Relaxed structures: Zr6MoRh

Films of Zr6MoRh with (100) faces were cut to different thicknesses. Each has the bulk's composition, and bare surfaces. Indices refer to the conventional cell of the ordered crystal (I4/mmm). On the tetragonal axes of the simpler crystal in which Mo and Rh aren't told apart, (100) is of the type {110}. The in-plane lattice was held at the bulk's, and all atoms relaxed.

Zr6MoRh (I4/mmm), relaxed in PBEsol:
{"group": "I4/mmm", "cell": {"a": 4.634, "c": 14.709}, "sites": [["Mo", "2a", 0, 0, 0], ["Rh", "2b", 0, 0, 0.5], ["Zr", "4e", 0, 0, 0.2441], ["Zr", "8g", 0, 0.5, 0.1095]]}

Zr6MoRh (I4/mmm), relaxed in r2SCAN+D3(BJ)-ATM:
{"group": "I4/mmm", "cell": {"a": 4.674, "c": 14.863}, "sites": [["Mo", "2a", 0, 0, 0], ["Rh", "2b", 0, 0, 0.5], ["Zr", "4e", 0, 0, 0.2436], ["Zr", "8g", 0, 0.5, 0.1088]]}

The (100) surface of Zr6MoRh (I4/mmm), 4.6 Å film, relaxed in r2SCAN:
16
Lattice="14.9338 0 0 0 4.6885 0 0 0 15.3171" pbc="T T F"
Zr 1.564 0 6.494
Zr 13.37 0 6.494
Zr 5.862 0 6.596
Zr 9.072 0 6.596
Rh 0 2.344 6.643
Mo 7.467 2.344 6.644
Zr 3.785 2.344 6.688
Zr 11.149 2.344 6.688
Zr 3.682 0 8.629
Zr 11.252 0 8.629
Mo 0 0 8.673
Rh 7.467 0 8.674
Zr 1.605 2.344 8.721
Zr 13.328 2.344 8.721
Zr 5.903 2.344 8.823
Zr 9.031 2.344 8.823

The (100) surface of Zr6MoRh (I4/mmm), 4.6 Å film, relaxed in PBEsol:
16
Lattice="14.7092 0 0 0 4.6343 0 0 0 15.3171" pbc="T T F"
Zr 1.554 0 6.494
Zr 13.155 0 6.494
Zr 5.759 0 6.578
Zr 8.95 0 6.578
Rh 0 2.317 6.657
Zr 3.72 2.317 6.697
Mo 7.355 2.317 6.661
Zr 10.989 2.317 6.697
Zr 3.635 0 8.62
Zr 11.075 0 8.62
Mo 0 0 8.656
Rh 7.355 0 8.66
Zr 1.596 2.317 8.739
Zr 13.114 2.317 8.739
Zr 5.801 2.317 8.823
Zr 8.909 2.317 8.823

The (100) surface of Zr6MoRh (I4/mmm), 4.6 Å film, relaxed in r2SCAN+D3(BJ)-ATM:
16
Lattice="14.8631 0 0 0 4.6739 0 0 0 15.3171" pbc="T T F"
Zr 1.562 0 6.492
Zr 13.301 0 6.492
Zr 5.829 0 6.587
Zr 9.034 0 6.587
Rh 0 2.337 6.645
Mo 7.432 2.337 6.641
Zr 3.766 2.337 6.686
Zr 11.097 2.337 6.686
Zr 3.666 0 8.632
Zr 11.197 0 8.632
Mo 0 0 8.676
Rh 7.432 0 8.672
Zr 1.603 2.337 8.73
Zr 13.26 2.337 8.73
Zr 5.87 2.337 8.825
Zr 8.993 2.337 8.825

The (100) surface of Zr6MoRh (I4/mmm), 7.0 Å film, relaxed in r2SCAN:
24
Lattice="14.9338 0 0 0 4.6885 0 0 0 17.6342" pbc="T T F"
Zr 1.544 0 6.525
Zr 5.909 0 6.506
Zr 9.025 0 6.506
Zr 13.389 0 6.525
Zr 3.839 2.344 6.62
Mo 7.467 2.344 6.587
Zr 11.094 2.344 6.62
Rh 0 2.344 6.686
Mo 0 0 8.817
Zr 3.657 0 8.817
Rh 7.467 0 8.817
Zr 11.277 0 8.817
Zr 1.689 2.344 8.817
Zr 5.829 2.344 8.817
Zr 9.105 2.344 8.817
Zr 13.245 2.344 8.817
Rh 0 2.344 10.948
Zr 3.839 2.344 11.015
Mo 7.467 2.344 11.047
Zr 11.094 2.344 11.015
Zr 1.544 0 11.11
Zr 5.909 0 11.129
Zr 9.025 0 11.129
Zr 13.389 0 11.11

The (100) surface of Zr6MoRh (I4/mmm), 7.0 Å film, relaxed in PBEsol:
24
Lattice="14.7092 0 0 0 4.6343 0 0 0 17.6342" pbc="T T F"
Zr 1.541 0 6.537
Zr 5.802 0 6.512
Zr 8.908 0 6.512
Zr 13.168 0 6.537
Zr 3.78 2.317 6.638
Mo 7.355 2.317 6.613
Zr 10.929 2.317 6.638
Rh 0 2.317 6.699
Mo 0 0 8.817
Zr 3.614 0 8.817
Rh 7.355 0 8.817
Zr 11.096 0 8.817
Zr 1.675 2.317 8.817
Zr 5.726 2.317 8.817
Zr 8.983 2.317 8.817
Zr 13.034 2.317 8.817
Rh 0 2.317 10.935
Zr 3.78 2.317 10.997
Mo 7.355 2.317 11.021
Zr 10.929 2.317 10.997
Zr 1.541 0 11.097
Zr 5.802 0 11.122
Zr 8.908 0 11.122
Zr 13.168 0 11.097

The (100) surface of Zr6MoRh (I4/mmm), 7.0 Å film, relaxed in r2SCAN+D3(BJ)-ATM:
24
Lattice="14.8631 0 0 0 4.6739 0 0 0 17.6342" pbc="T T F"
Zr 1.543 0 6.52
Zr 5.873 0 6.504
Zr 8.99 0 6.504
Zr 13.32 0 6.52
Zr 3.819 2.337 6.619
Mo 7.432 2.337 6.586
Zr 11.044 2.337 6.619
Rh 0 2.337 6.684
Mo 0 0 8.817
Zr 3.642 0 8.817
Rh 7.432 0 8.817
Zr 11.221 0 8.817
Zr 1.683 2.337 8.817
Zr 5.797 2.337 8.817
Zr 9.066 2.337 8.817
Zr 13.18 2.337 8.817
Rh 0 2.337 10.95
Zr 3.819 2.337 11.015
Mo 7.432 2.337 11.048
Zr 11.044 2.337 11.015
Zr 1.543 0 11.115
Zr 5.873 0 11.131
Zr 8.99 0 11.131
Zr 13.32 0 11.115

The (100) surface of Zr6MoRh (I4/mmm), 9.3 Å film, relaxed in r2SCAN:
32
Lattice="14.9338 0 0 0 4.6885 0 0 0 19.9513" pbc="T T F"
Zr 1.536 0 6.479
Zr 5.913 0 6.525
Zr 9.02 0 6.525
Zr 13.398 0 6.479
Rh 0 2.344 6.635
Zr 3.822 2.344 6.578
Mo 7.467 2.344 6.602
Zr 11.112 2.344 6.578
Zr 3.673 0 8.66
Zr 11.261 0 8.66
Zr 1.665 2.344 8.749
Zr 13.269 2.344 8.749
Mo 0 0 8.753
Rh 7.467 0 8.813
Zr 5.814 2.344 8.808
Zr 9.12 2.344 8.808
Zr 1.653 0 11.144
Zr 13.281 0 11.144
Rh 0 2.344 11.138
Zr 5.802 0 11.202
Zr 9.132 0 11.202
Mo 7.467 2.344 11.198
Zr 3.794 2.344 11.291
Zr 11.14 2.344 11.291
Mo 0 0 13.35
Rh 7.467 0 13.316
Zr 3.645 0 13.374
Zr 11.289 0 13.374
Zr 1.554 2.344 13.427
Zr 13.38 2.344 13.427
Zr 5.931 2.344 13.472
Zr 9.003 2.344 13.472

The (100) surface of Zr6MoRh (I4/mmm), 9.3 Å film, relaxed in PBEsol:
32
Lattice="14.7092 0 0 0 4.6343 0 0 0 19.9513" pbc="T T F"
Zr 1.534 0 6.515
Zr 13.176 0 6.515
Zr 5.806 0 6.554
Zr 8.903 0 6.554
Zr 3.751 2.317 6.624
Mo 7.355 2.317 6.634
Zr 10.958 2.317 6.624
Rh 0 2.317 6.666
Zr 3.619 0 8.719
Zr 11.09 0 8.719
Mo 0 0 8.762
Rh 7.355 0 8.82
Zr 1.647 2.317 8.78
Zr 5.712 2.317 8.825
Zr 8.997 2.317 8.825
Zr 13.062 2.317 8.78
Zr 1.643 0 11.127
Zr 13.067 0 11.127
Rh 0 2.317 11.131
Zr 5.707 0 11.171
Zr 9.002 0 11.171
Zr 3.736 2.317 11.232
Mo 7.355 2.317 11.189
Zr 10.974 2.317 11.232
Mo 0 0 13.318
Zr 3.603 0 13.327
Rh 7.355 0 13.285
Zr 11.106 0 13.327
Zr 1.548 2.317 13.398
Zr 5.821 2.317 13.436
Zr 8.888 2.317 13.436
Zr 13.161 2.317 13.398

The (100) surface of Zr6MoRh (I4/mmm), 9.3 Å film, relaxed in r2SCAN+D3(BJ)-ATM:
32
Lattice="14.8631 0 0 0 4.6739 0 0 0 19.9513" pbc="T T F"
Zr 1.534 0 6.483
Zr 5.88 0 6.522
Zr 8.983 0 6.522
Zr 13.329 0 6.483
Rh 0 2.337 6.641
Zr 3.801 2.337 6.579
Mo 7.432 2.337 6.6
Zr 11.062 2.337 6.579
Zr 3.658 0 8.667
Zr 11.205 0 8.667
Mo 0 0 8.758
Rh 7.432 0 8.814
Zr 1.662 2.337 8.758
Zr 5.781 2.337 8.809
Zr 9.082 2.337 8.809
Zr 13.201 2.337 8.758
Zr 1.65 0 11.142
Zr 13.213 0 11.142
Rh 0 2.337 11.137
Zr 5.769 0 11.194
Zr 9.094 0 11.194
Mo 7.432 2.337 11.193
Zr 3.774 2.337 11.284
Zr 11.089 2.337 11.284
Rh 7.432 0 13.31
Mo 0 0 13.351
Zr 3.631 0 13.373
Zr 11.232 0 13.373
Zr 1.552 2.337 13.43
Zr 13.312 2.337 13.43
Zr 5.898 2.337 13.468
Zr 8.965 2.337 13.468

The (100) surface of Zr6MoRh (I4/mmm), 11.6 Å film, relaxed in r2SCAN:
40
Lattice="14.9338 0 0 0 4.6885 0 0 0 22.2684" pbc="T T F"
Zr 1.53 0 6.491
Zr 5.91 0 6.499
Zr 9.023 0 6.499
Zr 13.403 0 6.491
Rh 0 2.344 6.645
Zr 3.81 2.344 6.594
Mo 7.467 2.344 6.561
Zr 11.124 2.344 6.594
Zr 3.655 0 8.718
Zr 11.278 0 8.718
Mo 0 0 8.767
Rh 7.467 0 8.772
Zr 1.655 2.344 8.776
Zr 5.831 2.344 8.783
Zr 9.103 2.344 8.783
Zr 13.279 2.344 8.776
Zr 1.642 0 11.134
Zr 5.852 0 11.134
Zr 9.082 0 11.134
Zr 13.292 0 11.134
Rh 0 2.344 11.134
Zr 3.807 2.344 11.134
Mo 7.467 2.344 11.134
Zr 11.127 2.344 11.134
Mo 0 0 13.501
Rh 7.467 0 13.497
Zr 1.655 2.344 13.493
Zr 5.831 2.344 13.485
Zr 9.103 2.344 13.485
Zr 13.279 2.344 13.493
Zr 3.655 0 13.55
Zr 11.278 0 13.55
Rh 0 2.344 15.623
Zr 3.81 2.344 15.674
Mo 7.467 2.344 15.707
Zr 11.124 2.344 15.674
Zr 1.53 0 15.777
Zr 5.91 0 15.769
Zr 9.023 0 15.769
Zr 13.403 0 15.777

The (100) surface of Zr6MoRh (I4/mmm), 11.6 Å film, relaxed in PBEsol:
40
Lattice="14.7092 0 0 0 4.6343 0 0 0 22.2684" pbc="T T F"
Zr 1.526 0 6.538
Zr 5.806 0 6.532
Zr 8.903 0 6.532
Zr 13.183 0 6.538
Zr 3.749 2.317 6.64
Mo 7.355 2.317 6.607
Zr 10.96 2.317 6.64
Rh 0 2.317 6.692
Mo 0 0 8.79
Zr 3.609 0 8.761
Rh 7.355 0 8.784
Zr 11.1 0 8.761
Zr 1.646 2.317 8.813
Zr 5.729 2.317 8.813
Zr 8.981 2.317 8.813
Zr 13.063 2.317 8.813
Zr 1.638 0 11.134
Zr 5.745 0 11.134
Zr 8.964 0 11.134
Zr 13.071 0 11.134
Rh 0 2.317 11.134
Zr 3.745 2.317 11.134
Mo 7.355 2.317 11.134
Zr 10.964 2.317 11.134
Mo 0 0 13.478
Zr 3.609 0 13.508
Rh 7.355 0 13.484
Zr 11.1 0 13.508
Zr 1.646 2.317 13.455
Zr 5.729 2.317 13.455
Zr 8.981 2.317 13.455
Zr 13.063 2.317 13.455
Rh 0 2.317 15.576
Zr 3.749 2.317 15.628
Zr 10.96 2.317 15.628
Zr 1.526 0 15.73
Zr 5.806 0 15.736
Zr 8.903 0 15.736
Zr 13.183 0 15.73
Mo 7.355 2.317 15.661

The (100) surface of Zr6MoRh (I4/mmm), 11.6 Å film, relaxed in r2SCAN+D3(BJ)-ATM:
40
Lattice="14.8631 0 0 0 4.6739 0 0 0 22.2684" pbc="T T F"
Zr 1.528 0 6.496
Zr 5.877 0 6.502
Zr 8.986 0 6.502
Zr 13.335 0 6.496
Zr 3.79 2.337 6.601
Mo 7.432 2.337 6.566
Zr 11.073 2.337 6.601
Rh 0 2.337 6.652
Zr 3.64 0 8.729
Zr 11.223 0 8.729
Mo 0 0 8.773
Rh 7.432 0 8.778
Zr 1.65 2.337 8.785
Zr 5.799 2.337 8.791
Zr 9.064 2.337 8.791
Zr 13.213 2.337 8.785
Zr 1.64 0 11.134
Zr 5.818 0 11.134
Zr 9.045 0 11.134
Zr 13.223 0 11.134
Rh 0 2.337 11.134
Zr 3.79 2.337 11.134
Mo 7.432 2.337 11.134
Zr 11.074 2.337 11.134
Mo 0 0 13.495
Zr 3.64 0 13.539
Rh 7.432 0 13.491
Zr 11.223 0 13.539
Zr 1.65 2.337 13.484
Zr 5.799 2.337 13.477
Zr 9.064 2.337 13.477
Zr 13.213 2.337 13.484
Rh 0 2.337 15.617
Zr 3.79 2.337 15.668
Mo 7.432 2.337 15.702
Zr 11.073 2.337 15.668
Zr 1.528 0 15.773
Zr 5.877 0 15.767
Zr 8.986 0 15.767
Zr 13.335 0 15.773
